Relaxed structures: TaGe2

In TaGe2, one Ge atom in 18 was replaced by Li or Co. All runs used one cell of 27 atoms, in which the atoms and the lattice relaxed.

Li substituting for Ge in TaGe2 (P3212), 1 in 18, relaxed in r2SCAN:
27
Lattice="4.9518 0 6.7717 -2.4694 4.2907 6.7668 -2.4694 -4.2907 6.7668" pbc="T T T"
Ge -1.268 -0.72 4.501
Ge 1.18 0.671 4.537
Ta -1.25 2.119 4.509
Li -2.469 -2.86 6.767
Ge -0.147 -1.496 6.766
Ta 2.428 -0.037 6.778
Ta -2.469 0.123 6.767
Ge 0.007 1.406 6.778
Ge -2.469 2.982 6.767
Ge 3.805 0.724 8.937
Ge 1.215 -0.695 8.991
Ge -1.19 0.703 9.044
Ta 1.259 2.158 9.022
Ge -1.271 3.626 9.008
Ta -1.166 -2.145 9.128
Ta 1.18 -2.145 11.178
Ge -1.202 -0.695 11.314
Ge 1.203 0.703 11.262
Ta -1.246 2.158 11.284
Ge 1.284 3.626 11.297
Ge -3.791 0.724 11.368
Ge 0.16 -1.496 13.54
Ta -2.415 -0.037 13.527
Ge 0.006 1.406 13.527
Ge 1.281 -0.72 15.805
Ge -1.167 0.671 15.768
Ta 1.263 2.119 15.797

Li substituting for Ge in TaGe2 (P3212), 1 in 18, relaxed in PBEsol:
27
Lattice="4.9224 0 6.7567 -2.4547 4.2639 6.7518 -2.4547 -4.2639 6.7518" pbc="T T T"
Ge -1.261 -0.712 4.487
Ge 1.179 0.672 4.525
Ta -1.242 2.107 4.499
Ge -0.142 -1.488 6.747
Li -2.455 -2.839 6.752
Ta 2.416 -0.037 6.759
Ta -2.455 0.113 6.752
Ge 0.006 1.399 6.763
Ge -2.455 2.964 6.752
Ge 3.779 0.725 8.914
Ge 1.215 -0.696 8.973
Ge -1.187 0.698 9.022
Ta 1.25 2.144 9.002
Ge -1.255 3.596 8.992
Ta -1.166 -2.133 9.096
Ta 1.18 -2.133 11.164
Ge 1.2 0.698 11.238
Ge -1.201 -0.696 11.287
Ge -3.766 0.725 11.347
Ta -1.237 2.144 11.258
Ge 1.268 3.596 11.269
Ge 0.155 -1.488 13.513
Ta -2.403 -0.037 13.501
Ge 0.007 1.399 13.497
Ge -1.165 0.672 15.736
Ge 1.274 -0.712 15.773
Ta 1.255 2.107 15.762

Li substituting for Ge in TaGe2 (P3212), 1 in 18, relaxed in HSE06:
27
Lattice="4.9433 0 6.7591 -2.4679 4.2838 6.7563 -2.4679 -4.2838 6.7563" pbc="T T T"
Ge -1.267 -0.716 4.49
Ge 1.174 0.668 4.529
Ta -1.254 2.113 4.502
Li -2.468 -2.85 6.756
Ge -0.143 -1.485 6.753
Ta 2.425 -0.032 6.766
Ta -2.468 0.123 6.756
Ge 0.005 1.404 6.767
Ge -2.468 2.983 6.756
Ge 3.8 0.721 8.919
Ge 1.214 -0.696 8.976
Ge -1.187 0.698 9.028
Ta 1.259 2.151 9.007
Ge -1.269 3.617 8.995
Ta -1.161 -2.145 9.11
Ta 1.168 -2.145 11.161
Ge 1.194 0.698 11.244
Ge -1.206 -0.696 11.296
Ta -1.252 2.151 11.265
Ge 1.276 3.617 11.276
Ge -3.793 0.721 11.352
Ge 0.15 -1.485 13.519
Ta -2.418 -0.032 13.505
Ge 0.003 1.404 13.504
Ge -1.167 0.668 15.743
Ge 1.274 -0.716 15.781
Ta 1.262 2.113 15.77

Li substituting for Ge in TaGe2 (P3212), 1 in 18, relaxed in HSE03:
27
Lattice="4.9483 0 6.7681 -2.4698 4.288 6.7647 -2.4698 -4.288 6.7647" pbc="T T T"
Ge -1.268 -0.717 4.496
Ge 1.177 0.67 4.535
Ta -1.254 2.116 4.507
Li -2.47 -2.853 6.765
Ge -0.144 -1.489 6.761
Ta 2.428 -0.033 6.775
Ta -2.47 0.123 6.765
Ge 0.005 1.406 6.776
Ge -2.47 2.985 6.765
Ge 3.804 0.723 8.931
Ge 1.216 -0.697 8.987
Ge -1.189 0.699 9.039
Ta 1.26 2.153 9.018
Ge -1.268 3.62 9.007
Ta -1.163 -2.147 9.122
Ta 1.172 -2.147 11.176
Ge -1.207 -0.697 11.31
Ge 1.197 0.699 11.258
Ta -1.251 2.153 11.279
Ge 1.277 3.62 11.291
Ge -3.795 0.723 11.367
Ge 0.152 -1.489 13.536
Ta -2.419 -0.033 13.523
Ge 0.004 1.406 13.522
Ge 1.277 -0.717 15.802
Ge -1.168 0.67 15.763
Ta 1.263 2.116 15.79

Co substituting for Ge in TaGe2 (P3212), 1 in 18, spin-polarized, relaxed in r2SCAN:
27
Lattice="4.9408 0 6.7706 -2.4699 4.2808 6.7699 -2.4699 -4.2808 6.7699" pbc="T T T"
Ge -1.24 -0.691 4.48
Ge 1.199 0.682 4.539
Ta -1.232 2.135 4.52
Ge -0.158 -1.506 6.742
Co -2.47 -2.835 6.77
Ta -2.47 0.03 6.77
Ta 2.453 -0.025 6.78
Ge -0.015 1.391 6.78
Ge -2.47 3.051 6.77
Ge 3.791 0.74 8.941
Ge 1.198 -0.707 8.988
Ge -1.216 0.697 9.041
Ta 1.233 2.141 9.011
Ge -1.267 3.59 9.03
Ta -1.217 -2.147 9.092
Ta 1.218 -2.147 11.218
Ge -1.197 -0.707 11.323
Ge 1.217 0.697 11.269
Ta -1.232 2.141 11.299
Ge 1.268 3.59 11.28
Ge -3.79 0.74 11.369
Ta -2.453 -0.025 13.53
Ge 0.016 1.391 13.531
Ge 0.159 -1.506 13.569
Ge 1.241 -0.691 15.83
Ge -1.198 0.682 15.772
Ta 1.233 2.135 15.79

Co substituting for Ge in TaGe2 (P3212), 1 in 18, spin-polarized, relaxed in PBEsol:
27
Lattice="4.9072 0 6.7665 -2.4421 4.2562 6.7578 -2.4421 -4.2562 6.7578" pbc="T T T"
Ge -1.226 -0.673 4.455
Ge 1.204 0.681 4.532
Ta -1.213 2.116 4.506
Ge -0.179 -1.511 6.715
Co -2.442 -2.828 6.758
Ta -2.442 0.007 6.758
Ta 2.474 -0.011 6.756
Ge -0.01 1.394 6.771
Ge -2.442 3.053 6.758
Ge 3.787 0.756 8.898
Ge 1.204 -0.71 8.963
Ge -1.207 0.687 9.03
Ta 1.232 2.122 8.999
Ge -1.241 3.551 9.03
Ta -1.204 -2.135 9.065
Ta 1.227 -2.135 11.217
Ge -1.181 -0.71 11.32
Ge 1.23 0.687 11.252
Ta -1.209 2.122 11.283
Ge 1.264 3.551 11.252
Ge -3.764 0.756 11.384
Ta -2.451 -0.011 13.526
Ge 0.033 1.394 13.511
Ge 0.203 -1.511 13.567
Ge 1.249 -0.673 15.827
Ge -1.181 0.681 15.75
Ta 1.236 2.116 15.776

Co substituting for Ge in TaGe2 (P3212), 1 in 18, spin-polarized, relaxed in HSE06:
27
Lattice="4.9408 0 6.7629 -2.4701 4.2787 6.7624 -2.4701 -4.2787 6.7624" pbc="T T T"
Ge -1.243 -0.697 4.483
Ge 1.193 0.677 4.533
Ta -1.235 2.132 4.514
Ge -0.14 -1.491 6.746
Co -2.47 -2.82 6.762
Ta 2.436 -0.033 6.775
Ta -2.47 0.057 6.762
Ge -0.011 1.389 6.772
Ge -2.47 3.025 6.762
Ge 3.783 0.727 8.944
Ge 1.199 -0.703 8.984
Ge -1.208 0.698 9.032
Ta 1.235 2.142 9.002
Ge -1.268 3.595 9.015
Ta -1.205 -2.149 9.094
Ta 1.205 -2.149 11.194
Ge -1.198 -0.703 11.304
Ge -3.783 0.727 11.344
Ge 1.208 0.698 11.256
Ta -1.234 2.142 11.286
Ge 1.269 3.595 11.273
Ge 0.141 -1.491 13.542
Ta -2.435 -0.033 13.512
Ge 0.012 1.389 13.516
Ge 1.244 -0.697 15.805
Ge -1.192 0.677 15.755
Ta 1.236 2.132 15.774

Co substituting for Ge in TaGe2 (P3212), 1 in 18, spin-polarized, relaxed in HSE03:
27
Lattice="4.9453 0 6.7718 -2.4723 4.2827 6.7712 -2.4723 -4.2827 6.7712" pbc="T T T"
Ge -1.245 -0.698 4.488
Ge 1.195 0.678 4.539
Ta -1.237 2.134 4.52
Co -2.472 -2.822 6.771
Ge -0.141 -1.494 6.754
Ta 2.439 -0.033 6.784
Ta -2.472 0.056 6.771
Ge -0.011 1.391 6.78
Ge -2.472 3.028 6.771
Ge 1.201 -0.704 8.996
Ge -1.21 0.699 9.044
Ge 3.786 0.729 8.955
Ta 1.236 2.145 9.014
Ge -1.269 3.598 9.027
Ta -1.207 -2.15 9.105
Ta 1.208 -2.15 11.21
Ge -1.2 -0.704 11.319
Ge 1.211 0.699 11.27
Ta -1.235 2.145 11.3
Ge 1.269 3.598 11.287
Ge -3.786 0.729 11.359
Ta -2.438 -0.033 13.53
Ge 0.012 1.391 13.534
Ge 0.142 -1.494 13.56
Ge 1.246 -0.698 15.826
Ge -1.195 0.678 15.775
Ta 1.237 2.134 15.794
